Relaxed structures: Nb2W2S7Se

One point defect at a time was put into Nb2W2S7Se: S vacancy (site 2 of 7); S vacancy (site 7 of 7). The perfect cell has 24 atoms. Its lattice was held, and the atoms relaxed.

A neutral S vacancy (site 2 of 7) in Nb2W2S7Se (Pm), 24-atom cell, relaxed in PBE+D3(BJ) (VASP):
23
Lattice="0 -6.4839 0 5.6244 -3.2419 -0.0151 -0.0343 3.2419 12.0403" pbc="T T T"
S 3.665 -8.081 1.421
S 3.665 -4.887 1.421
S 0.974 -3.242 1.422
Nb 4.693 -6.484 2.946
Nb 4.823 -3.242 2.882
W 1.818 -4.94 2.952
W 1.818 -1.544 2.952
S 1.003 -3.242 4.486
Se 3.72 -4.824 4.646
Se 3.72 -1.66 4.646
S 0.953 0 4.571
S 4.628 -6.484 7.503
S 1.868 -4.864 7.475
S 4.628 -3.242 7.506
S 1.868 -1.62 7.475
W 3.701 -4.864 9.042
W 3.701 -1.62 9.042
Nb 0.933 -3.242 9.051
Nb 0.931 0 9.05
S 4.632 -3.242 10.585
S 1.877 -1.62 10.62
S 4.635 0 10.583
S 1.877 1.62 10.62

A neutral S vacancy (site 7 of 7) in Nb2W2S7Se (Pm), 24-atom cell, relaxed in PBE+D3(BJ) (VASP):
23
Lattice="0 -6.4839 0 5.6244 -3.2419 -0.0151 -0.0343 3.2419 12.0403" pbc="T T T"
S 3.713 -8.104 1.397
S 0.963 -6.484 1.401
S 3.713 -4.864 1.397
S 0.966 -3.242 1.397
Nb 4.684 -6.484 2.932
Nb 4.678 -3.242 2.933
W 1.873 -4.864 2.95
W 1.873 -1.62 2.95
S 0.962 -3.242 4.495
S 0.962 0 4.495
Se 3.732 -4.866 4.687
Se 3.732 -1.617 4.687
S 4.627 -6.484 7.548
S 1.872 -4.821 7.487
S 4.585 -3.242 7.493
S 1.872 -1.663 7.487
W 3.703 -4.868 9.035
W 3.703 -1.616 9.035
Nb 0.914 0 9.032
Nb 0.892 -3.242 9.085
S 4.626 -3.242 10.572
S 1.898 -1.595 10.613
S 1.898 1.595 10.613
